Relaxed structures: Hf3TiSe8

One point defect at a time was put into Hf3TiSe8: Se interstitial; O interstitial. The perfect cell has 24 atoms. Its lattice was held, and the atoms relaxed.

A neutral Se interstitial in Hf3TiSe8 (R-3m), 24-atom cell, relaxed in r2SCAN+D3(BJ) (VASP) (doubtful: the cell, or its vacuum, may be too small for this result):
25
Lattice="-7.4038 0 0 3.7019 -6.4118 0 3.7019 -2.1373 12.6255" pbc="T T T"
Se -0.137 -4.178 1.506
Se -3.843 -4.126 1.533
Se -5.647 -1 1.535
Se -2.037 -0.999 1.536
Ti -3.833 -2.04 3.044
Hf -1.988 -5.249 3.071
Hf 1.706 -5.246 3.074
Hf -0.136 -2.039 3.068
Se -0.14 -6.371 4.611
Se 3.561 -6.307 4.63
Se -2.056 -3.071 4.581
Se 1.772 -3.079 4.592
Se -0.287 -3.666 7.361
Se 0.608 -1.538 7.605
Se -3.513 -2.248 7.917
Se -1.878 -5.691 8.115
Se 2.066 -5.667 8.062
Hf 1.754 -3.314 9.179
Hf -1.823 -3.413 9.513
Hf 0.134 -6.636 9.643
Ti 3.807 -6.393 9.773
Se 5.604 -7.717 11.041
Se 0.138 -4.369 11.019
Se 3.697 -4.35 11.05
Se 2.033 -7.705 11.07

A neutral Se interstitial in Hf3TiSe8 (R-3m), 24-atom cell, relaxed in rev-vdW-DF2 (VASP) (doubtful: the cell, or its vacuum, may be too small for this result):
25
Lattice="-7.3725 0 0 3.6862 -6.3847 0 3.6862 -2.1282 12.6351" pbc="T T T"
Se -0.095 -4.163 1.479
Se -3.784 -4.087 1.509
Se -5.581 -0.981 1.51
Se -1.981 -0.978 1.509
Ti -3.785 -2.085 3.032
Hf -1.919 -5.226 3.088
Hf 1.723 -5.228 3.091
Hf -0.098 -2.003 3.06
Se -2.01 -3.042 4.614
Se 1.82 -3.043 4.622
Se -0.098 -6.321 4.654
Se 3.588 -6.283 4.672
Se -0.205 -3.87 7.27
Se 0.392 -1.635 7.714
Se -3.549 -2.215 7.825
Se -2.033 -5.715 8.112
Se 2.103 -5.673 8.081
Hf 1.751 -3.325 9.218
Hf -1.762 -3.349 9.366
Hf 0.069 -6.589 9.596
Ti 3.717 -6.299 9.934
Se 0.086 -4.328 11.021
Se 1.93 -7.658 11.102
Se 5.559 -7.663 11.08
Se 3.725 -4.203 11.09

A neutral O interstitial in Hf3TiSe8 (R-3m), 24-atom cell, relaxed in r2SCAN+D3(BJ) (VASP):
25
Lattice="-7.4038 0 0 3.7019 -6.4118 0 3.7019 -2.1373 12.6255" pbc="T T T"
Se -0.114 -3.886 1.586
Se -5.757 -0.883 1.584
Se -1.837 -0.928 1.562
Se -3.891 -3.921 1.726
Hf 1.606 -5.271 3.046
Ti -3.71 -1.698 2.954
Hf -1.839 -5.168 3.124
Hf 0.038 -1.962 3.462
O -0.146 -6.179 3.721
Se -2.157 -2.902 4.596
Se 3.523 -6.015 4.689
Se -5.23 -1.853 5.088
Se 0.929 -3.811 5.226
Se -1.559 -5.268 8.024
Se -3.373 -2.042 8.023
Se 2.244 -5.277 8.069
Se 0.322 -1.96 8.069
Hf 0.316 -6.308 9.571
Ti 4.001 -6.323 9.611
Hf -1.522 -3.125 9.572
Hf 2.18 -3.099 9.597
Se 2.228 -7.354 11.113
Se 5.839 -7.349 11.12
Se 0.318 -4.18 11.147
Se 4.031 -4.226 11.11

A neutral O interstitial in Hf3TiSe8 (R-3m), 24-atom cell, relaxed in rev-vdW-DF2 (VASP):
25
Lattice="-7.3725 0 0 3.6862 -6.3847 0 3.6862 -2.1282 12.6351" pbc="T T T"
Se -1.832 -0.915 1.532
Se -0.122 -3.863 1.562
Se -5.741 -0.871 1.561
Se -3.872 -3.904 1.701
Ti -3.691 -1.674 2.952
Hf 1.61 -5.235 3.055
Hf -1.841 -5.143 3.139
Hf 0.029 -1.955 3.457
O -0.149 -6.163 3.744
Se -2.171 -2.879 4.627
Se 3.504 -5.976 4.733
Se -5.22 -1.838 5.107
Se 0.88 -3.82 5.259
Se 2.257 -5.261 8.048
Se -1.527 -5.24 7.984
Se -3.356 -2.043 7.994
Se 0.332 -1.942 8.051
Hf 0.312 -6.277 9.563
Ti 3.956 -6.325 9.627
Hf -1.506 -3.133 9.569
Hf 2.193 -3.083 9.612
Se 2.234 -7.323 11.149
Se 4.027 -4.207 11.146
Se 5.83 -7.321 11.155
Se 0.318 -4.174 11.183
